Relaxed structures: ZrTaSnSe6

A uniaxial stress strained ZrTaSnSe6 along [11-20]. Positive strain is tensile. The atoms and the rest of the lattice relaxed, so that the only stress is the imposed one.

ZrTaSnSe6 (P3m1), -0.5% uniaxial strain along [11-20], relaxed in r2SCAN+D3(BJ) (VASP):
{"group": "Cm", "cell": {"a": 6.42, "b": 3.683, "c": 18.627, "beta": 90.11}, "sites": [["Se", "2a", 0.1666, 0.5, 0.5779], ["Se", "2a", 0.1667, 0.5, 0.2499], ["Se", "2a", 0.1668, 0.5, 0.9161], ["Se", "2a", 0.3332, 0, 0.4156], ["Se", "2a", 0.3334, 0, 0.0889], ["Se", "2a", 0.3334, 0, 0.7516], ["Sn", "2a", 0, 0, 0.6649], ["Ta", "2a", 0.4999, 0.5, 0.3327], ["Zr", "2a", 0.0001, 0, 0.0024]]}

ZrTaSnSe6 (P3m1), -0.5% uniaxial strain along [11-20], relaxed in rev-vdW-DF2 (VASP):
{"group": "Cm", "cell": {"a": 6.417, "b": 3.682, "c": 18.502, "beta": 90.12}, "sites": [["Se", "2a", 0.1666, 0.5, 0.5751], ["Se", "2a", 0.1668, 0.5, 0.248], ["Se", "2a", 0.1668, 0.5, 0.9146], ["Se", "2a", 0.3333, 0, 0.4175], ["Se", "2a", 0.3333, 0, 0.7541], ["Se", "2a", 0.3333, 0, 0.0908], ["Sn", "2a", 0.4999, 0.5, 0.6648], ["Ta", "2a", 0, 0, 0.3327], ["Zr", "2a", 0.5, 0.5, 0.0025]]}

ZrTaSnSe6 (P3m1), +0.5% uniaxial strain along [11-20], relaxed in r2SCAN+D3(BJ) (VASP):
{"group": "Cm", "cell": {"a": 6.405, "b": 3.72, "c": 18.589, "beta": 90.1}, "sites": [["Se", "2a", 0.1666, 0.5, 0.4155], ["Se", "2a", 0.1666, 0.5, 0.7515], ["Se", "2a", 0.1667, 0.5, 0.0887], ["Se", "2a", 0.3331, 0, 0.5779], ["Se", "2a", 0.3335, 0, 0.2501], ["Se", "2a", 0.3336, 0, 0.9163], ["Sn", "2a", 0.4999, 0.5, 0.6648], ["Ta", "2a", 0, 0, 0.3328], ["Zr", "2a", 0, 0, 0.0024]]}

ZrTaSnSe6 (P3m1), +0.5% uniaxial strain along [11-20], relaxed in rev-vdW-DF2 (VASP):
{"group": "Cm", "cell": {"a": 6.402, "b": 3.719, "c": 18.465, "beta": 90.12}, "sites": [["Se", "2a", 0.1666, 0.5, 0.4173], ["Se", "2a", 0.1666, 0.5, 0.754], ["Se", "2a", 0.1667, 0.5, 0.0906], ["Se", "2a", 0.3333, 0, 0.5751], ["Se", "2a", 0.3334, 0, 0.2482], ["Se", "2a", 0.3335, 0, 0.9147], ["Sn", "2a", 0.4999, 0.5, 0.6648], ["Ta", "2a", 0, 0, 0.3327], ["Zr", "2a", 0.5, 0.5, 0.0025]]}

ZrTaSnSe6 (P3m1), +1% uniaxial strain along [11-20], relaxed in r2SCAN+D3(BJ) (VASP):
{"group": "Cm", "cell": {"a": 6.398, "b": 3.739, "c": 18.57, "beta": 90.21}, "sites": [["Se", "2a", 0.1665, 0.5, 0.4155], ["Se", "2a", 0.1667, 0.5, 0.7514], ["Se", "2a", 0.1668, 0.5, 0.0886], ["Se", "2a", 0.3329, 0, 0.5779], ["Se", "2a", 0.3335, 0, 0.2502], ["Se", "2a", 0.3337, 0, 0.9163], ["Sn", "2a", 0.4998, 0.5, 0.6648], ["Ta", "2a", 0, 0, 0.3328], ["Zr", "2a", 0.0001, 0, 0.0024]]}

ZrTaSnSe6 (P3m1), +1% uniaxial strain along [11-20], relaxed in rev-vdW-DF2 (VASP):
{"group": "Cm", "cell": {"a": 6.395, "b": 3.738, "c": 18.447, "beta": 90.23}, "sites": [["Se", "2a", 0.1665, 0.5, 0.4173], ["Se", "2a", 0.1666, 0.5, 0.7539], ["Se", "2a", 0.1666, 0.5, 0.0905], ["Se", "2a", 0.3332, 0, 0.5752], ["Se", "2a", 0.3335, 0, 0.2483], ["Se", "2a", 0.3337, 0, 0.9148], ["Sn", "2a", 0.4999, 0.5, 0.6647], ["Ta", "2a", 0, 0, 0.3328], ["Zr", "2a", 0.5, 0.5, 0.0025]]}

ZrTaSnSe6 (P3m1), +1% uniaxial strain along [11-20], other dimensions held, relaxed in r2SCAN+D3(BJ) (VASP):
{"group": "Cm", "cell": {"a": 6.412, "b": 3.739, "c": 18.607, "beta": 90.0}, "sites": [["Se", "2a", 0.1657, 0.5, 0.4152], ["Se", "2a", 0.1658, 0.5, 0.7512], ["Se", "2a", 0.1663, 0.5, 0.0884], ["Se", "2a", 0.3333, 0, 0.5781], ["Se", "2a", 0.334, 0, 0.2505], ["Se", "2a", 0.3346, 0, 0.9166], ["Sn", "2a", 0.4996, 0.5, 0.6648], ["Ta", "2a", 0.4999, 0.5, 0.3328], ["Zr", "2a", 0.0007, 0, 0.0024]]}

ZrTaSnSe6 (P3m1), +1% uniaxial strain along [11-20], other dimensions held, relaxed in rev-vdW-DF2 (VASP):
{"group": "Cm", "cell": {"a": 6.41, "b": 3.738, "c": 18.483, "beta": 90.0}, "sites": [["Se", "2a", 0.1657, 0.5, 0.417], ["Se", "2a", 0.1659, 0.5, 0.7537], ["Se", "2a", 0.1661, 0.5, 0.0903], ["Se", "2a", 0.3337, 0, 0.5754], ["Se", "2a", 0.334, 0, 0.2486], ["Se", "2a", 0.3346, 0, 0.9151], ["Sn", "2a", 0.4998, 0.5, 0.6647], ["Ta", "2a", 0.4999, 0.5, 0.3328], ["Zr", "2a", 0.0003, 0, 0.0025]]}
